Relaxed structures: Ba3N

One point defect at a time was put into Ba3N: N vacancy; Ba vacancy. The perfect cell has 24 atoms. Its lattice was held, and the atoms relaxed.

Ba3N (started in P-31m), relaxed in PBE (VASP):
{"group": "P6_3/mcm", "cell": {"a": 7.701, "c": 7.032}, "sites": [["Ba", "6g", 0, 0.2702, 0.25], ["N", "2b", 0, 0, 0]]}

A neutral N vacancy in Ba3N (P-31m), 24-atom cell, relaxed in PBE (VASP):
{"group": "R-3m", "cell": {"a": 13.338, "c": 21.095}, "sites": [["Ba", "18h", 0.0903, 0.1806, 0.4178], ["Ba", "18h", 0.0909, 0.1819, 0.7472], ["Ba", "18h", 0.0961, 0.1923, 0.0924], ["N", "3b", 0, 0, 0.5], ["N", "6c", 0, 0, 0.1651], ["N", "6c", 0, 0, 0.3332]]}

A neutral Ba vacancy in Ba3N (P-31m), 24-atom cell, relaxed in PBE (VASP):
23
Lattice="-3.8504 -6.6691 7.0316 7.7008 0 7.0316 -3.8504 6.6691 7.0316" pbc="T T T"
N 0.012 -0.02 3.578
Ba 1.06 -1.836 5.257
Ba -2.064 -0.042 5.285
Ba 1.069 1.767 5.285
N -0.014 0.024 7.042
Ba -1.038 -1.808 8.777
Ba 2.085 -0.005 8.777
Ba -1.039 1.8 8.816
N 0.01 -0.018 10.537
Ba 1.072 -1.857 12.31
Ba -2.033 -0.077 12.297
Ba -6.564 1.544 12.307
Ba 1.083 1.722 12.297
Ba 1.945 6.457 12.307
N 0.041 -0.07 13.999
N 3.695 -6.401 14.236
Ba -5.696 -0.005 15.759
Ba -1.104 1.913 15.752
Ba 2.852 4.931 15.759
Ba 2.746 -4.757 15.878
Ba -1.005 -1.734 15.888
Ba 2.005 0.003 15.888
N -0.157 0.273 17.41
